Computed properties of Pb2HfRuO6 (Fm-3m)

Pb2HfRuO6 was derived from Pb2HfTiO6 (Fm-3m; itself made from PbTiO3 by substitution) by replacing Ti by Ru.

VASP relaxed the cell in PBEsol, with PBE PAW potentials (O, Ru_pv, Hf_pv, Pb_d), a 520 eV cutoff, Gaussian smearing of 0.1 eV. A copy was also relaxed with the machine-learned potential MACE-MPA-0.

Computing times, on virtual CPUs of a shared server
Method | k-points | Work | Runs | Total CPU time
PBEsol (VASP) | 6×6×6 | 6 cells of 10 atoms, relaxed | 47 | 57 min
MACE-MPA-0 | n/a | 6 cells of 10 atoms, relaxed, some with phonons and elastic constants | 61 | 0.5 min
This crystal was computed as one of a series. A total includes any relaxation, mostly from another method's geometry, and further runs for band edges, spin states, other properties or references, whose cells and meshes can differ.

A machine-learned potential finds that this structure, once disturbed, distorts and gains at least 7 meV per atom. PBEsol often misses the gap of magnetic compounds like this one. The density of states is a broadened average over interpolated bands, and can be 20% or more from the value at the Fermi level itself. Bulk Pb2HfRuO6 was computed with parallel spins. At its relaxed geometry under PBEsol, one antiparallel start ends about 50 meV per magnetic atom higher, and no other order was tried.

Formation energy (eV/atom): PBEsol gives −1.850, MACE-MPA-0 gives −1.912
Spin moment per atom (μB): PBEsol gives 0.20
Volume per atom (Å³): PBEsol gives 12.91, MACE-MPA-0 gives 13.56
Bulk modulus (GPa): MACE-MPA-0 gives 165
Density of states at E_F (states/eV per atom): PBEsol gives 0.30

It has no band gap in PBEsol, and the states at the Fermi level are mainly Ru d.

At 0 K, MACE-MPA-0 finds it unstable, with imaginary vibration at the zone centre (down to 111i cm⁻¹).

data_Pb2HfRuO6
_symmetry_space_group_name_H-M 'Fm-3m'
_symmetry_Int_Tables_number 225
_cell_length_a 8.024
_cell_length_b 8.024
_cell_length_c 8.024
_cell_angle_alpha 90
_cell_angle_beta 90
_cell_angle_gamma 90
loop_
_atom_site_label
_atom_site_fract_x
_atom_site_fract_y
_atom_site_fract_z
O1 0 0 0.2554
Ru1 0 0 0.5
Hf1 0 0 0
Pb1 0.25 0.25 0.25